Nb3MoS8 (Cm)

The starting structure is that of Nb3WSe8 (Cm), with Se replaced by S and W replaced by Mo.

How was it computed?
We optimised the atoms and lattice with plane-wave PBE+D3(BJ) in GPAW, keeping the symmetry.

Computing times, on virtual CPUs of a shared server
Method | k-points | One run
PBE+D3(BJ) (GPAW) | 10×10×3 | 4.4 min on 8 CPUs
One run is the wall time to compute the 12-atom cell from scratch, at fixed geometry with those k-points, plus any analysis of its bands, orbitals and charges, which differs between methods.

The density of states is a broadened average over interpolated bands, and can be 20% or more from the value at the Fermi level itself. The formation energy's elemental references include the S8 molecule.

Where are the atoms?
data_Nb3MoS8
_symmetry_space_group_name_H-M 'Cm'
_symmetry_Int_Tables_number 8
_cell_length_a 11.88
_cell_length_b 3.264
_cell_length_c 11.318
_cell_angle_alpha 90
_cell_angle_beta 99.06
_cell_angle_gamma 90
loop_
_atom_site_label
_atom_site_fract_x
_atom_site_fract_y
_atom_site_fract_z
S1 0.6332 0 0.4336
S2 0.1328 0 0.1936
S3 0.6309 0 0.9399
S4 0.1338 0 0.6867
S5 0.8669 0 0.642
S6 0.3671 0 0.3907
S7 0.8654 0 0.1499
S8 0.3676 0 0.8956
Nb1 0.9992 0 0.0093
Nb2 0.5007 0 0.7481
Nb3 0.0008 0 0.4945
Mo1 0.4996 0 0.2491

What does the calculation predict?
Property | PBE+D3(BJ)
Formation energy (eV/atom) | −1.147
Volume per atom (Å³) | 18.06
Density of states within 0.4 eV of E_F (states/eV per atom) | 0.51

It has no band gap in PBE+D3(BJ), and the states at the Fermi level are mainly Nb d and S p.